Relaxed structures: InGeTe3

Films of InGeTe3 with (010) faces were cut to different thicknesses. Each has the bulk's composition, and bare surfaces. Indices refer to the conventional cell of the ordered crystal (P21/m). The in-plane lattice was held at the bulk's, and all atoms relaxed.

InGeTe3 (P21/m), relaxed in r2SCAN:
{"group": "P2_1/m", "cell": {"a": 5.741, "b": 4.304, "c": 12.921, "beta": 92.41}, "sites": [["Ge", "2e", 0.2403, 0.25, 0.0576], ["In", "2e", 0.0296, 0.75, 0.3809], ["Te", "2e", 0.2373, 0.75, 0.9091], ["Te", "2e", 0.2788, 0.75, 0.5818], ["Te", "2e", 0.3115, 0.75, 0.2131]]}

The (010) surface of InGeTe3 (P21/m), 4.2 Å film, relaxed in r2SCAN:
10
Lattice="12.9183 0.192 0 -0.3251 5.7324 0 0 0 15.1232" pbc="T T F"
Te 9.771 4.259 5.628
Te 4.939 4.554 6.291
Te 0.939 4.528 6.497
In 7.561 5.114 6.936
Ge 1.119 1.308 7.545
Ge 11.474 4.616 7.578
In 5.032 0.81 8.187
Te 11.654 1.396 8.626
Te 7.654 1.37 8.832
Te 2.822 1.665 9.495

The (010) surface of InGeTe3 (P21/m), 4.2 Å film, relaxed in PBEsol:
10
Lattice="12.6274 0.0003 0 -0.4005 5.5735 0 0 0 15.1232" pbc="T T F"
Te 9.704 4.056 5.716
Te 0.877 4.247 6.44
Te 4.656 4.088 6.725
In 7.361 4.565 7.023
Ge 0.985 1.449 7.281
Ge 11.242 4.125 7.842
In 4.866 1.009 8.101
Te 7.571 1.485 8.399
Te 11.35 1.327 8.684
Te 2.523 1.518 9.407

The (010) surface of InGeTe3 (P21/m), 6.4 Å film, relaxed in r2SCAN:
15
Lattice="12.9183 0.192 0 -0.3251 5.7324 0 0 0 17.2464" pbc="T T F"
Te 0.77 4.186 5.965
Te 4.929 4.421 6.199
Te 10.101 4.372 6.259
Ge 1.03 1.645 6.78
In 7.527 5.11 6.753
Te 7.429 1.49 8.623
Te 11.957 1.654 8.623
Te 2.961 2.121 8.623
Ge 11.434 4.57 8.623
In 4.556 5.771 8.623
Ge 1.03 1.645 10.466
In 7.527 5.11 10.493
Te 4.929 4.421 11.047
Te 10.101 4.372 10.988
Te 0.77 4.186 11.282

The (010) surface of InGeTe3 (P21/m), 6.4 Å film, relaxed in PBEsol:
15
Lattice="12.6274 0.0003 0 -0.4005 5.5735 0 0 0 17.2464" pbc="T T F"
Te 0.576 4.247 6.041
Te 9.944 4.079 6.238
Te 4.603 4.225 6.268
Ge 0.968 1.504 6.805
In 7.296 4.669 6.804
In 4.809 0.127 8.623
Te 7.402 1.358 8.623
Te 11.591 1.383 8.623
Te 2.854 2.165 8.623
Ge 11.288 4.194 8.623
Ge 0.968 1.504 10.442
In 7.296 4.669 10.443
Te 9.944 4.079 11.009
Te 4.603 4.225 10.978
Te 0.576 4.247 11.205

The (010) surface of InGeTe3 (P21/m), 8.5 Å film, relaxed in r2SCAN:
20
Lattice="12.9183 0.192 0 -0.3251 5.7324 0 0 0 19.3695" pbc="T T F"
Te 5.467 4.344 6.092
Te 10.493 4.564 6.167
Te 1.159 4.339 6.316
Ge 1.185 1.347 6.972
In 7.949 5.068 7.031
In 5.047 0.099 8.29
Ge 12.231 4.341 8.275
Te 11.858 1.515 8.441
Te 7.534 1.572 8.623
Te 2.905 1.742 8.919
Te 9.688 4.183 10.451
Te 5.06 4.353 10.747
Te 0.735 4.41 10.928
Ge 0.362 1.584 11.095
In 7.546 5.825 11.08
In 4.644 0.857 12.338
Ge 11.408 4.578 12.398
Te 11.434 1.585 13.054
Te 2.1 1.361 13.203
Te 7.126 1.58 13.278

The (010) surface of InGeTe3 (P21/m), 8.5 Å film, relaxed in PBEsol:
20
Lattice="12.6274 0.0003 0 -0.4005 5.5735 0 0 0 19.3695" pbc="T T F"
Te 5.007 3.949 6.244
Te 10.222 4.216 6.233
Te 0.981 4.206 6.303
Ge 1.024 1.373 6.989
In 7.594 4.528 7.064
In 4.826 0 8.379
Ge 11.837 4.052 8.444
Te 11.408 1.238 8.465
Te 7.352 1.386 8.516
Te 2.742 1.763 8.967
Te 9.484 3.81 10.403
Ge 0.389 1.522 10.925
Te 4.875 4.188 10.854
Te 0.818 4.335 10.904
In 7.801 0.001 10.991
In 4.633 1.045 12.305
Ge 11.203 4.2 12.38
Te 2.005 1.357 13.137
Te 11.245 1.368 13.066
Te 7.219 1.625 13.126
